Relaxed structures: LiBiO3

In LiBiO3, a fraction x of the Bi atoms was replaced by Sb. Every composition used one cell of 10 atoms with 2 of these sites, and the atoms and the lattice relaxed.

LiBiO3 (R-3), relaxed in rSCAN (VASP):
{"group": "R-3", "cell": {"a": 5.464, "c": 14.413}, "sites": [["Bi", "6c", 0, 0, 0.348], ["Li", "6c", 0, 0, 0.1339], ["O", "18f", 0.0121, 0.7033, 0.252]]}

LiBiO3 (R-3), relaxed in vdW-DF-cx (SIESTA):
{"group": "R-3", "cell": {"a": 5.561, "c": 14.364}, "sites": [["Bi", "6c", 0, 0, 0.3523], ["Li", "6c", 0, 0, 0.1357], ["O", "18f", 0.0092, 0.3025, 0.2491]]}

Li2BiSbO6 (R3), relaxed in PBE (VASP):
{"group": "R3", "cell": {"a": 5.41, "c": 14.748}, "sites": [["Bi", "3a", 0, 0, 0.6552], ["Li", "3a", 0, 0, 0.1297], ["Li", "3a", 0, 0, 0.8738], ["O", "9b", 0.0073, 0.2999, 0.2552], ["O", "9b", 0.0326, 0.6979, 0.4111], ["Sb", "3a", 0, 0, 0.3421]]}

Li2BiSbO6 (R3), relaxed in rSCAN (VASP):
{"group": "R3", "cell": {"a": 5.339, "c": 14.35}, "sites": [["Bi", "3a", 0, 0, 0.6536], ["Li", "3a", 0, 0, 0.133], ["Li", "3a", 0, 0, 0.868], ["O", "9b", 0.0045, 0.2969, 0.2547], ["O", "9b", 0.0349, 0.6988, 0.4125], ["Sb", "3a", 0, 0, 0.3435]]}

Li2BiSbO6 (R3), relaxed in vdW-DF-cx (SIESTA):
{"group": "R3", "cell": {"a": 5.444, "c": 14.327}, "sites": [["Bi", "3a", 0, 0, 0.6499], ["Li", "3a", 0, 0, 0.1335], ["Li", "3a", 0, 0, 0.8649], ["O", "9b", 0.0017, 0.2919, 0.2522], ["O", "9b", 0.039, 0.6969, 0.416], ["Sb", "3a", 0, 0, 0.3472]]}

LiSbO3 (R-3), relaxed in PBE (VASP):
{"group": "R-3", "cell": {"a": 5.274, "c": 14.775}, "sites": [["Li", "6c", 0, 0, 0.1266], ["O", "18f", 0.0127, 0.3711, 0.9243], ["Sb", "6c", 0, 0, 0.3406]]}

LiSbO3 (R-3), relaxed in vdW-DF-cx (SIESTA):
{"group": "R-3", "cell": {"a": 5.315, "c": 14.377}, "sites": [["Li", "6c", 0, 0, 0.1328], ["O", "18f", 0.0184, 0.3748, 0.9204], ["Sb", "6c", 0, 0, 0.3444]]}
